Relaxed structures: MgCuP

The amount of Ga in MgCuP was varied, by putting it in place of one Mg atom in cells of 54, 24 and 12 atoms. In each cell the atoms and the lattice relaxed.

MgCuP (P63/mmc), relaxed in r2SCAN (our DFT code):
{"group": "P6_3/mmc", "cell": {"a": 3.902, "c": 7.041}, "sites": [["Cu", "2c", "1/3", "2/3", 0.25], ["Mg", "2a", 0, 0, 0], ["P", "2d", "1/3", "2/3", 0.75]]}

MgCuP (P63/mmc), relaxed in LDA (GPAW):
{"group": "P6_3/mmc", "cell": {"a": 3.855, "c": 6.931}, "sites": [["Cu", "2c", "1/3", "2/3", 0.25], ["Mg", "2a", 0, 0, 0], ["P", "2d", "1/3", "2/3", 0.75]]}

MgCuP (P63/mmc), relaxed in r2SCAN+D3(BJ) (our DFT code):
{"group": "P6_3/mmc", "cell": {"a": 3.882, "c": 6.929}, "sites": [["Cu", "2c", "1/3", "2/3", 0.25], ["Mg", "2a", 0, 0, 0], ["P", "2d", "1/3", "2/3", 0.75]]}

MgCuP (P63/mmc), relaxed in HSE06 (our DFT code):
{"group": "P6_3/mmc", "cell": {"a": 3.943, "c": 6.941}, "sites": [["Cu", "2c", "1/3", "2/3", 0.25], ["Mg", "2a", 0, 0, 0], ["P", "2d", "1/3", "2/3", 0.75]]}

MgCuP (P63/mmc), relaxed in HSE03 (our DFT code):
{"group": "P6_3/mmc", "cell": {"a": 3.944, "c": 6.952}, "sites": [["Cu", "2c", "1/3", "2/3", 0.25], ["Mg", "2a", 0, 0, 0], ["P", "2d", "1/3", "2/3", 0.75]]}

Ga substituting for Mg in MgCuP (P63/mmc), 5.56% Ga, relaxed in r2SCAN (our DFT code):
{"group": "R-3m", "cell": {"a": 11.685, "c": 21.377}, "sites": [["Cu", "18h", 0.1104, 0.2208, 0.5826], ["Cu", "18h", 0.1104, 0.2208, 0.9139], ["Cu", "18h", 0.1109, 0.5555, 0.9189], ["Ga", "3a", 0, 0, 0], ["Mg", "3b", 0, 0, 0.5], ["Mg", "6c", 0, 0, 0.1684], ["Mg", "6c", 0, 0, 0.3338], ["Mg", "18f", 0, 0.3286, 0], ["Mg", "18g", 0, 0.3301, 0.5], ["P", "18h", 0.1079, 0.5539, 0.7547], ["P", "18h", 0.1101, 0.555, 0.4159], ["P", "18h", 0.1109, 0.2219, 0.4145]]}

Ga substituting for Mg in MgCuP (P63/mmc), 5.56% Ga, relaxed in PBEsol (our DFT code):
{"group": "R-3m", "cell": {"a": 11.651, "c": 21.21}, "sites": [["Cu", "18h", 0.1105, 0.221, 0.5825], ["Cu", "18h", 0.1105, 0.221, 0.9139], ["Cu", "18h", 0.1109, 0.5555, 0.9189], ["Ga", "3a", 0, 0, 0], ["Mg", "3b", 0, 0, 0.5], ["Mg", "6c", 0, 0, 0.1682], ["Mg", "6c", 0, 0, 0.3336], ["Mg", "18f", 0, 0.3281, 0], ["Mg", "18g", 0, 0.3303, 0.5], ["P", "18h", 0.1084, 0.5542, 0.7539], ["P", "18h", 0.1103, 0.5551, 0.4165], ["P", "18h", 0.111, 0.2219, 0.4144]]}

Ga substituting for Mg in MgCuP (P63/mmc), 5.56% Ga, relaxed in r2SCAN+D3(BJ) (our DFT code):
{"group": "R-3m", "cell": {"a": 11.626, "c": 21.037}, "sites": [["Cu", "18h", 0.1104, 0.2208, 0.5825], ["Cu", "18h", 0.1104, 0.2209, 0.9137], ["Cu", "18h", 0.1108, 0.5554, 0.9192], ["Ga", "3a", 0, 0, 0], ["Mg", "3b", 0, 0, 0.5], ["Mg", "6c", 0, 0, 0.1685], ["Mg", "6c", 0, 0, 0.3337], ["Mg", "18f", 0, 0.3281, 0], ["Mg", "18g", 0, 0.3301, 0.5], ["P", "18h", 0.108, 0.554, 0.7543], ["P", "18h", 0.1101, 0.5551, 0.4163], ["P", "18h", 0.1109, 0.2218, 0.4143]]}

Ga substituting for Mg in MgCuP (P63/mmc), 5.56% Ga, relaxed in HSE06 (our DFT code):
{"group": "R-3m", "cell": {"a": 11.811, "c": 21.021}, "sites": [["Cu", "18h", 0.1098, 0.5549, 0.9274], ["Cu", "18h", 0.1104, 0.2207, 0.5822], ["Cu", "18h", 0.1108, 0.2216, 0.9054], ["Ga", "3a", 0, 0, 0], ["Mg", "3b", 0, 0, 0.5], ["Mg", "6c", 0, 0, 0.1737], ["Mg", "6c", 0, 0, 0.3365], ["Mg", "18f", 0, 0.3176, 0], ["Mg", "18g", 0, 0.324, 0.5], ["P", "18h", 0.108, 0.554, 0.7552], ["P", "18h", 0.1105, 0.5552, 0.416], ["P", "18h", 0.1108, 0.2216, 0.4141]]}

Ga substituting for Mg in MgCuP (P63/mmc), 5.56% Ga, relaxed in HSE03 (our DFT code):
{"group": "R-3m", "cell": {"a": 11.815, "c": 21.066}, "sites": [["Cu", "18h", 0.11, 0.555, 0.9259], ["Cu", "18h", 0.1104, 0.2207, 0.5822], ["Cu", "18h", 0.1107, 0.2215, 0.9069], ["Ga", "3a", 0, 0, 0], ["Mg", "3b", 0, 0, 0.5], ["Mg", "6c", 0, 0, 0.1727], ["Mg", "6c", 0, 0, 0.336], ["Mg", "18f", 0, 0.3195, 0], ["Mg", "18g", 0, 0.3251, 0.5], ["P", "18h", 0.108, 0.554, 0.755], ["P", "18h", 0.1104, 0.5552, 0.4161], ["P", "18h", 0.1108, 0.2216, 0.4142]]}

Ga substituting for Mg in MgCuP (P63/mmc), 12.5% Ga, relaxed in r2SCAN (our DFT code):
{"group": "P-3m1", "cell": {"a": 7.775, "c": 7.229}, "sites": [["Cu", "2d", "1/3", "2/3", 0.2622], ["Cu", "6i", 0.1663, 0.3325, 0.7504], ["Ga", "1a", 0, 0, 0], ["Mg", "1b", 0, 0, 0.5], ["Mg", "3e", 0, 0.5, 0], ["Mg", "3f", 0, 0.5, 0.5], ["P", "2d", "1/3", "2/3", 0.766], ["P", "6i", 0.1684, 0.3367, 0.2619]]}

Ga substituting for Mg in MgCuP (P63/mmc), 12.5% Ga, relaxed in PBEsol (our DFT code):
{"group": "P-3m1", "cell": {"a": 7.755, "c": 7.153}, "sites": [["Cu", "2d", "1/3", "2/3", 0.7394], ["Cu", "6i", 0.1663, 0.3327, 0.25], ["Ga", "1a", 0, 0, 0], ["Mg", "1b", 0, 0, 0.5], ["Mg", "3e", 0, 0.5, 0], ["Mg", "3f", 0, 0.5, 0.5], ["P", "2d", "1/3", "2/3", 0.237], ["P", "6i", 0.168, 0.3361, 0.7407]]}

Ga substituting for Mg in MgCuP (P63/mmc), 12.5% Ga, relaxed in r2SCAN+D3(BJ) (our DFT code):
{"group": "P-3m1", "cell": {"a": 7.74, "c": 7.097}, "sites": [["Cu", "2d", "1/3", "2/3", 0.7397], ["Cu", "6i", 0.1663, 0.3325, 0.2493], ["Ga", "1a", 0, 0, 0], ["Mg", "1b", 0, 0, 0.5], ["Mg", "3e", 0, 0.5, 0], ["Mg", "3f", 0, 0.5, 0.5], ["P", "2d", "1/3", "2/3", 0.2357], ["P", "6i", 0.1682, 0.3365, 0.7396]]}

Ga substituting for Mg in MgCuP (P63/mmc), 12.5% Ga, relaxed in HSE06 (our DFT code):
{"group": "P-3m1", "cell": {"a": 7.861, "c": 7.104}, "sites": [["Cu", "2d", "1/3", "2/3", 0.7407], ["Cu", "6i", 0.1665, 0.333, 0.2517], ["Ga", "1a", 0, 0, 0], ["Mg", "1b", 0, 0, 0.5], ["Mg", "3e", 0, 0.5, 0], ["Mg", "3f", 0, 0.5, 0.5], ["P", "2d", "1/3", "2/3", 0.2343], ["P", "6i", 0.1682, 0.3364, 0.7392]]}

Ga substituting for Mg in MgCuP (P63/mmc), 12.5% Ga, relaxed in HSE03 (our DFT code):
{"group": "P-3m1", "cell": {"a": 7.862, "c": 7.124}, "sites": [["Cu", "2d", "1/3", "2/3", 0.7396], ["Cu", "6i", 0.1665, 0.333, 0.2515], ["Ga", "1a", 0, 0, 0], ["Mg", "1b", 0, 0, 0.5], ["Mg", "3e", 0, 0.5, 0], ["Mg", "3f", 0, 0.5, 0.5], ["P", "2d", "1/3", "2/3", 0.2345], ["P", "6i", 0.1683, 0.3365, 0.7396]]}

Ga substituting for Mg in MgCuP (P63/mmc), 25% Ga, relaxed in r2SCAN (our DFT code):
12
Lattice="3.8831 0 0 -1.9415 3.3628 0 0 0 14.6008" pbc="T T T"
Ga 0 0 0
Cu 0 2.242 1.885
P 1.942 1.121 2.053
Mg 0 0 3.702
Cu 1.942 1.121 5.462
P 0 2.242 5.553
Mg 0 0 7.3
P 1.942 1.121 9.048
Cu 0 2.242 9.139
Mg 0 0 10.899
P 0 2.242 12.548
Cu 1.942 1.121 12.716

Ga substituting for Mg in MgCuP (P63/mmc), 25% Ga, relaxed in PBEsol (our DFT code):
12
Lattice="3.8722 0 0 -1.9361 3.3534 0 0 0 14.4025" pbc="T T T"
Ga 0 0 0
Cu 0 2.236 1.838
P 1.936 1.118 1.975
Mg 0 0 3.636
Cu 1.936 1.118 5.379
P 0 2.236 5.464
Mg 0 0 7.201
P 1.936 1.118 8.939
Cu 0 2.236 9.023
Mg 0 0 10.766
P 0 2.236 12.427
Cu 1.936 1.118 12.565

Ga substituting for Mg in MgCuP (P63/mmc), 25% Ga, relaxed in LDA (GPAW):
12
Lattice="3.8408 0 0 -1.9204 3.3262 0 0 0 14.2274" pbc="T T T"
Ga 0 0 0
Cu 0 2.217 1.811
P 1.92 1.109 1.95
Mg 0 0 3.595
Cu 1.92 1.109 5.305
P 0 2.217 5.4
Mg 0 0 7.114
P 1.92 1.109 8.827
Cu 0 2.217 8.922
Mg 0 0 10.633
P 0 2.217 12.278
Cu 1.92 1.109 12.416

Ga substituting for Mg in MgCuP (P63/mmc), 25% Ga, relaxed in r2SCAN+D3(BJ) (our DFT code):
12
Lattice="3.8645 0 0 -1.9322 3.3467 0 0 0 14.3181" pbc="T T T"
Ga 0 0 0
Cu 0 2.231 1.815
P 1.932 1.116 1.996
Mg 0 0 3.626
Cu 1.932 1.116 5.346
P 0 2.231 5.439
Mg 0 0 7.159
P 1.932 1.116 8.879
Cu 0 2.231 8.972
Mg 0 0 10.692
P 0 2.231 12.323
Cu 1.932 1.116 12.503

Ga substituting for Mg in MgCuP (P63/mmc), 25% Ga, relaxed in HSE06 (our DFT code):
12
Lattice="3.9257 0 0 -1.9629 3.3998 0 0 0 14.3469" pbc="T T T"
Ga 0 0 0
Cu 0 2.267 1.888
P 1.963 1.133 1.982
Mg 0 0 3.639
Cu 1.963 1.133 5.372
P 0 2.267 5.448
Mg 0 0 7.173
P 1.963 1.133 8.898
Cu 0 2.267 8.975
Mg 0 0 10.708
P 0 2.267 12.365
Cu 1.963 1.133 12.459

Ga substituting for Mg in MgCuP (P63/mmc), 25% Ga, relaxed in HSE03 (our DFT code):
12
Lattice="3.9273 0 0 -1.9636 3.4011 0 0 0 14.3811" pbc="T T T"
Ga 0 0 0
Cu 0 2.267 1.891
P 1.964 1.134 1.994
Mg 0 0 3.647
Cu 1.964 1.134 5.383
P 0 2.267 5.463
Mg 0 0 7.191
P 1.964 1.134 8.918
Cu 0 2.267 8.999
Mg 0 0 10.734
P 0 2.267 12.387
Cu 1.964 1.134 12.49
